Relaxed structures: Zr5NiSb3

The amount of Co in Zr5NiSb3 was varied, by putting it in place of one Ni atom in cells of 54 and 36 atoms. In each cell the atoms and the lattice relaxed.

Zr5NiSb3 (P63/mcm), relaxed in HSEsol:
{"group": "P6_3/mcm", "cell": {"a": 8.504, "c": 5.715}, "sites": [["Ni", "2b", 0, 0, 0], ["Sb", "6g", 0, 0.3876, 0.75], ["Zr", "4d", "1/3", "2/3", 0], ["Zr", "6g", 0, 0.2567, 0.25]]}

Co substituting for Ni in Zr5NiSb3 (P63/mcm), 16.7% Co, relaxed in r2SCAN:
{"group": "R-3m", "cell": {"a": 14.923, "c": 17.347}, "sites": [["Co", "3a", 0, 0, 0], ["Ni", "3b", 0, 0, 0.5], ["Ni", "6c", 0, 0, 0.1662], ["Ni", "6c", 0, 0, 0.3323], ["Sb", "18h", 0.0731, 0.5366, 0.7505], ["Sb", "18h", 0.0744, 0.5372, 0.4169], ["Sb", "18h", 0.0746, 0.5373, 0.0829], ["Zr", "18f", 0, 0.3333, 0], ["Zr", "18g", 0, 0.333, 0.5], ["Zr", "18h", 0.0841, 0.1681, 0.9187], ["Zr", "18h", 0.0849, 0.1698, 0.5832], ["Zr", "18h", 0.0853, 0.1705, 0.2498]]}

Co substituting for Ni in Zr5NiSb3 (P63/mcm), 16.7% Co, relaxed in PBEsol:
{"group": "R-3m", "cell": {"a": 14.771, "c": 17.172}, "sites": [["Co", "3a", 0, 0, 0], ["Ni", "3b", 0, 0, 0.5], ["Ni", "6c", 0, 0, 0.1665], ["Ni", "6c", 0, 0, 0.3324], ["Sb", "18h", 0.0734, 0.5367, 0.7504], ["Sb", "18h", 0.0744, 0.5372, 0.417], ["Sb", "18h", 0.0747, 0.5374, 0.083], ["Zr", "18f", 0, 0.3334, 0], ["Zr", "18g", 0, 0.333, 0.5], ["Zr", "18h", 0.0846, 0.1693, 0.9185], ["Zr", "18h", 0.0854, 0.1709, 0.5833], ["Zr", "18h", 0.0858, 0.1716, 0.2498]]}

Co substituting for Ni in Zr5NiSb3 (P63/mcm), 16.7% Co, relaxed in HSE06:
{"group": "R-3m", "cell": {"a": 14.866, "c": 17.212}, "sites": [["Co", "3a", 0, 0, 0], ["Ni", "3b", 0, 0, 0.5], ["Ni", "6c", 0, 0, 0.1679], ["Ni", "6c", 0, 0, 0.3341], ["Sb", "18h", 0.0739, 0.537, 0.7505], ["Sb", "18h", 0.0751, 0.5375, 0.417], ["Sb", "18h", 0.0754, 0.5377, 0.0828], ["Zr", "18f", 0, 0.3333, 0], ["Zr", "18g", 0, 0.333, 0.5], ["Zr", "18h", 0.0847, 0.1693, 0.9189], ["Zr", "18h", 0.086, 0.172, 0.5831], ["Zr", "18h", 0.0862, 0.1724, 0.2499]]}

Co substituting for Ni in Zr5NiSb3 (P63/mcm), 16.7% Co, relaxed in HSEsol:
{"group": "R-3m", "cell": {"a": 14.752, "c": 17.065}, "sites": [["Co", "3a", 0, 0, 0], ["Ni", "3b", 0, 0, 0.5], ["Ni", "6c", 0, 0, 0.1676], ["Ni", "6c", 0, 0, 0.334], ["Sb", "18h", 0.074, 0.537, 0.7504], ["Sb", "18h", 0.0751, 0.5376, 0.417], ["Sb", "18h", 0.0754, 0.5377, 0.0829], ["Zr", "18f", 0, 0.3333, 0], ["Zr", "18g", 0, 0.333, 0.5], ["Zr", "18h", 0.0848, 0.1695, 0.9189], ["Zr", "18h", 0.086, 0.172, 0.5832], ["Zr", "18h", 0.0862, 0.1724, 0.2498]]}

Co substituting for Ni in Zr5NiSb3 (P63/mcm), 25% Co, relaxed in r2SCAN:
{"group": "P-31m", "cell": {"a": 8.614, "c": 11.577}, "sites": [["Co", "1a", 0, 0, 0], ["Ni", "1b", 0, 0, 0.5], ["Ni", "2e", 0, 0, 0.2498], ["Sb", "6k", 0, 0.3874, 0.3755], ["Sb", "6k", 0, 0.3911, 0.8743], ["Zr", "2c", "1/3", "2/3", 0], ["Zr", "2d", "1/3", "2/3", 0.5], ["Zr", "4h", "1/3", "2/3", 0.2507], ["Zr", "6k", 0, 0.2509, 0.1217], ["Zr", "6k", 0, 0.2558, 0.6256]]}

Co substituting for Ni in Zr5NiSb3 (P63/mcm), 25% Co, relaxed in PBEsol:
{"group": "P-31m", "cell": {"a": 8.526, "c": 11.462}, "sites": [["Co", "1a", 0, 0, 0], ["Ni", "1b", 0, 0, 0.5], ["Ni", "2e", 0, 0, 0.2502], ["Sb", "6k", 0, 0.3873, 0.3753], ["Sb", "6k", 0, 0.3907, 0.8745], ["Zr", "2c", "1/3", "2/3", 0], ["Zr", "2d", "1/3", "2/3", 0.5], ["Zr", "4h", "1/3", "2/3", 0.2506], ["Zr", "6k", 0, 0.2527, 0.1221], ["Zr", "6k", 0, 0.2574, 0.6255]]}

Co substituting for Ni in Zr5NiSb3 (P63/mcm), 25% Co, relaxed in HSE06:
{"group": "P-31m", "cell": {"a": 8.58, "c": 11.483}, "sites": [["Co", "1a", 0, 0, 0], ["Ni", "1b", 0, 0, 0.5], ["Ni", "2e", 0, 0, 0.2514], ["Sb", "6k", 0, 0.3856, 0.3755], ["Sb", "6k", 0, 0.3904, 0.8744], ["Zr", "2c", "1/3", "2/3", 0], ["Zr", "2d", "1/3", "2/3", 0.5], ["Zr", "4h", "1/3", "2/3", 0.2509], ["Zr", "6k", 0, 0.2527, 0.121], ["Zr", "6k", 0, 0.2597, 0.6261]]}

Co substituting for Ni in Zr5NiSb3 (P63/mcm), 25% Co, relaxed in HSEsol:
{"group": "P-31m", "cell": {"a": 8.517, "c": 11.387}, "sites": [["Co", "1a", 0, 0, 0], ["Ni", "1b", 0, 0, 0.5], ["Ni", "2e", 0, 0, 0.2518], ["Sb", "6k", 0, 0.3857, 0.3754], ["Sb", "6k", 0, 0.3903, 0.8745], ["Zr", "2c", "1/3", "2/3", 0], ["Zr", "2d", "1/3", "2/3", 0.5], ["Zr", "4h", "1/3", "2/3", 0.2509], ["Zr", "6k", 0, 0.2528, 0.1214], ["Zr", "6k", 0, 0.2596, 0.6259]]}
